Relaxed structures: LaYAl2O6

Hydrostatic pressure was applied to LaYAl2O6. The atoms and the lattice relaxed at each pressure.

LaYAl2O6 (P4/mmm), unstable to distortion according to a learned potential, relaxed in PBE (GPAW):
{"group": "P4/mmm", "cell": {"a": 3.77, "c": 7.538}, "sites": [["Al", "2g", 0, 0, 0.2551], ["La", "1c", 0.5, 0.5, 0], ["O", "1a", 0, 0, 0], ["O", "1b", 0, 0, 0.5], ["O", "4i", 0, 0.5, 0.2574], ["Y", "1d", 0.5, 0.5, 0.5]]}

LaYAl2O6 (P4/mmm), at 2.5 GPa, relaxed in PBE (GPAW):
{"group": "P4/mmm", "cell": {"a": 3.755, "c": 7.506}, "sites": [["Al", "2g", 0, 0, 0.255], ["La", "1c", 0.5, 0.5, 0], ["O", "1a", 0, 0, 0], ["O", "1b", 0, 0, 0.5], ["O", "4i", 0, 0.5, 0.2574], ["Y", "1d", 0.5, 0.5, 0.5]]}

LaYAl2O6 (P4/mmm), at 5 GPa, relaxed in PBE (GPAW):
{"group": "P4/mmm", "cell": {"a": 3.74, "c": 7.476}, "sites": [["Al", "2g", 0, 0, 0.2549], ["La", "1c", 0.5, 0.5, 0], ["O", "1a", 0, 0, 0], ["O", "1b", 0, 0, 0.5], ["O", "4i", 0, 0.5, 0.2574], ["Y", "1d", 0.5, 0.5, 0.5]]}

LaYAl2O6 (P4/mmm), at 7.5 GPa, relaxed in PBE (GPAW):
{"group": "P4/mmm", "cell": {"a": 3.726, "c": 7.448}, "sites": [["Al", "2g", 0, 0, 0.2548], ["La", "1c", 0.5, 0.5, 0], ["O", "1a", 0, 0, 0], ["O", "1b", 0, 0, 0.5], ["O", "4i", 0, 0.5, 0.2575], ["Y", "1d", 0.5, 0.5, 0.5]]}
